Crystal record: Sr2HfNbO6 (P4/mmm)

Sr2HfNbO6 was derived from Ba2HfTiO6 (P4mm; itself made from BaTiO3 by substitution) by replacing Ti by Zr, then replacing Zr by Nb, then replacing Ba by Sr.

How was it computed?
The DFT code relaxed the cell in PBEsol, with the DFT code's soft PAW datasets, plane waves to 420 eV, Gaussian smearing of 0.1 eV. A copy was also relaxed with the machine-learned potential SevenNet-0.

Computing times, on virtual CPUs of a shared Intel Xeon (Granite Rapids) server
Method | k-points | One run
PBEsol | 8×8×4 | 24 s on 1 CPU
r2SCAN | 8×8×4 | 34 s on 1 CPU
SevenNet-0 | n/a | under 1 s on 1 CPU
One run is the wall time to compute the 10-atom cell from scratch, at fixed geometry with those k-points, plus any analysis of its bands, orbitals and charges, which differs between methods.

A machine-learned potential finds that this structure, once disturbed, distorts and gains at least 22 meV per atom. The density of states is a broadened average over interpolated bands, and can be 20% or more from the value at the Fermi level itself.

Where are the atoms?
data_Sr2HfNbO6
_symmetry_space_group_name_H-M 'P4/mmm'
_symmetry_Int_Tables_number 123
_cell_length_a 4.059
_cell_length_b 4.059
_cell_length_c 8.141
_cell_angle_alpha 90
_cell_angle_beta 90
_cell_angle_gamma 90
loop_
_atom_site_label
_atom_site_fract_x
_atom_site_fract_y
_atom_site_fract_z
O1 0 0.5 0
O2 0 0 0.2533
O3 0 0.5 0.5
Nb1 0 0 0.5
Sr1 0.5 0.5 0.2515
Hf1 0 0 0

What does the calculation predict?
Property | PBEsol | SevenNet-0
Formation energy (eV/atom) | −3.131 | −3.068
Volume per atom (Å³) | 13.41 | 13.97
Bulk modulus (GPa) | 179 | 161
Density of states at E_F (states/eV per atom) | 0.23 | n/a
Shear modulus (GPa) | 91 | 72
Highest phonon at Γ (cm⁻¹) | 746 | 679

It has no band gap in PBEsol.

What is known of its stability?
At 0 K, PBEsol finds no imaginary vibration at the zone centre, though SevenNet-0 finds it unstable, with imaginary vibration in a supercell of 40 atoms (down to 149i cm⁻¹).